Relaxed structures: ZrSnTe

One point defect at a time was put into ZrSnTe: Sn-on-Zr antisite; Sn vacancy; Zr interstitial. The perfect cell has 24 atoms. Its lattice was held, and the atoms relaxed.

A neutral Sn-on-Zr antisite in ZrSnTe (P4/nmm), 24-atom cell, relaxed in PBE (VASP):
{"group": "I4mm", "cell": {"a": 8.217, "c": 17.575}, "sites": [["Sn", "2a", 0, 0, 0.1135], ["Sn", "8d", 0, 0.2494, 0.7503], ["Sn", "8d", 0, 0.2533, 0.2524], ["Te", "2a", 0, 0, 0.4395], ["Te", "2a", 0, 0, 0.9328], ["Te", "4b", 0, 0.5, 0.4414], ["Te", "8c", 0.242, 0.242, 0.559], ["Zr", "2a", 0, 0, 0.6152], ["Zr", "4b", 0, 0.5, 0.118], ["Zr", "8c", 0.2499, 0.2499, 0.3833]]}

A neutral Sn vacancy in ZrSnTe (P4/nmm), 24-atom cell, relaxed in PBE (VASP):
{"group": "I-4m2", "cell": {"a": 8.217, "c": 17.575}, "sites": [["Sn", "2b", 0, 0, 0.5], ["Sn", "4f", 0, 0.5, 0.0013], ["Sn", "8g", 0.2324, 0.2324, 0], ["Te", "8i", 0, 0.2473, 0.188], ["Te", "8i", 0, 0.2488, 0.6904], ["Zr", "8i", 0, 0.2494, 0.3682], ["Zr", "8i", 0, 0.2583, 0.867]]}

A neutral Zr interstitial in ZrSnTe (P4/nmm), 24-atom cell, relaxed in PBE (VASP):
{"group": "I-4m2", "cell": {"a": 8.217, "c": 17.575}, "sites": [["Sn", "2a", 0, 0, 0], ["Sn", "2b", 0, 0, 0.5], ["Sn", "4f", 0, 0.5, 0.5062], ["Sn", "8g", 0.2491, 0.2491, 0.5], ["Te", "8i", 0, 0.2133, 0.821], ["Te", "8i", 0, 0.2515, 0.3094], ["Zr", "2d", 0, 0.5, 0.75], ["Zr", "8i", 0, 0.2346, 0.6311], ["Zr", "8i", 0, 0.2668, 0.127]]}
